Relaxed structures: CdZn3O4

In CdZn3O4, every Zn atom was replaced by Mg, Co or Cu. Each began in the structure of CdZn3O4, and the atoms and the lattice relaxed within its symmetry.

CdZn3O4 (R3m), relaxed in vdW-DF3-opt2 (Quantum ESPRESSO):
{"group": "R3m", "cell": {"a": 3.3, "c": 33.115}, "sites": [["Cd", "3a", 0, 0, 0.0021], ["O", "3a", 0, 0, 0.0688], ["O", "3a", 0, 0, 0.3045], ["O", "3a", 0, 0, 0.5598], ["O", "3a", 0, 0, 0.8142], ["Zn", "3a", 0, 0, 0.2457], ["Zn", "3a", 0, 0, 0.5002], ["Zn", "3a", 0, 0, 0.7546]]}

CdMg3O4 (R3m), relaxed in PBEsol (our DFT code):
{"group": "R3m", "cell": {"a": 3.296, "c": 32.94}, "sites": [["Cd", "3a", 0, 0, 0.9976], ["Mg", "3a", 0, 0, 0.2464], ["Mg", "3a", 0, 0, 0.5001], ["Mg", "3a", 0, 0, 0.7539], ["O", "3a", 0, 0, 0.1864], ["O", "3a", 0, 0, 0.4401], ["O", "3a", 0, 0, 0.6945], ["O", "3a", 0, 0, 0.9312]]}

CdCo3O4 (R3m), spin-polarized, not the ground state, relaxed in PBEsol (our DFT code):
{"group": "R3m", "cell": {"a": 3.217, "c": 31.974}, "sites": [["Cd", "3a", 0, 0, 0.0028], ["Co", "3a", 0, 0, 0.2424], ["Co", "3a", 0, 0, 0.4983], ["Co", "3a", 0, 0, 0.7563], ["O", "3a", 0, 0, 0.0729], ["O", "3a", 0, 0, 0.3012], ["O", "3a", 0, 0, 0.5593], ["O", "3a", 0, 0, 0.8168]]}

CdCu3O4 (R3m), relaxed in PBEsol (our DFT code):
{"group": "R3m", "cell": {"a": 3.228, "c": 32.188}, "sites": [["Cd", "3a", 0, 0, 0.0029], ["Cu", "3a", 0, 0, 0.2438], ["Cu", "3a", 0, 0, 0.4991], ["Cu", "3a", 0, 0, 0.7551], ["O", "3a", 0, 0, 0.071], ["O", "3a", 0, 0, 0.3032], ["O", "3a", 0, 0, 0.559], ["O", "3a", 0, 0, 0.8159]]}

CdCu3O4 (R3m), relaxed in vdW-DF3-opt2 (Quantum ESPRESSO):
{"group": "R3m", "cell": {"a": 3.254, "c": 32.463}, "sites": [["Cd", "3a", 0, 0, 0.9971], ["Cu", "3a", 0, 0, 0.2449], ["Cu", "3a", 0, 0, 0.5009], ["Cu", "3a", 0, 0, 0.7562], ["O", "3a", 0, 0, 0.1841], ["O", "3a", 0, 0, 0.441], ["O", "3a", 0, 0, 0.6968], ["O", "3a", 0, 0, 0.929]]}
